Crystal record: Ru2HgSi (P4/mmm)

The starting structure is that of MnGa (P4/mmm), with Mn replaced by Ru and Ga replaced by equal parts of Hg and Si in one ordered arrangement.

PBEsol: plane-wave DFT (Quantum ESPRESSO), gave the structure
PET-OMat-S: machine-learned potential, relaxed for itself

Computing times, on virtual CPUs of a shared server
Method | k-points | One run
PBEsol (Quantum ESPRESSO) | 13×13×6 | 74 s on 2 CPUs
PET-OMat-S | n/a | under 1 s on 1 CPU
One run is the wall time to compute the 4-atom cell from scratch, at fixed geometry with those k-points, plus any analysis of its bands, orbitals and charges, which differs between methods.

The density of states is a broadened average over interpolated bands, and can be 20% or more from the value at the Fermi level itself. The Fermi velocity is from interpolated bands, which at times puts it 10 to 20% too low.

Formation energy (eV/atom): PBEsol gives −0.152, PET-OMat-S gives −0.070
Volume per atom (Å³): PBEsol gives 14.42, PET-OMat-S gives 15.08
Bulk modulus (GPa): PET-OMat-S gives 170
Density of states at E_F (states/eV per atom): PBEsol gives 1.07
Shear modulus (GPa): PET-OMat-S gives 67
Debye temperature from elasticity (K): PET-OMat-S gives 321
Highest phonon at Γ (cm⁻¹): PET-OMat-S gives 315
Mean Fermi velocity (10⁵ m/s): PBEsol gives 3.2

It has no band gap in PBEsol, and the states at the Fermi level are mainly Ru d.

At 0 K, PBEsol in the program VASP finds no imaginary vibration at the zone centre.

The crystal is tetragonal (P4/mmm). Its primitive cell in extended XYZ format, in Å:
4
Lattice="2.9171 0 0 0 2.9171 0 0 0 6.7803" pbc="T T T"
Si 0 0 0
Ru 1.459 1.459 1.357
Ru 1.459 1.459 5.423
Hg 0 0 3.39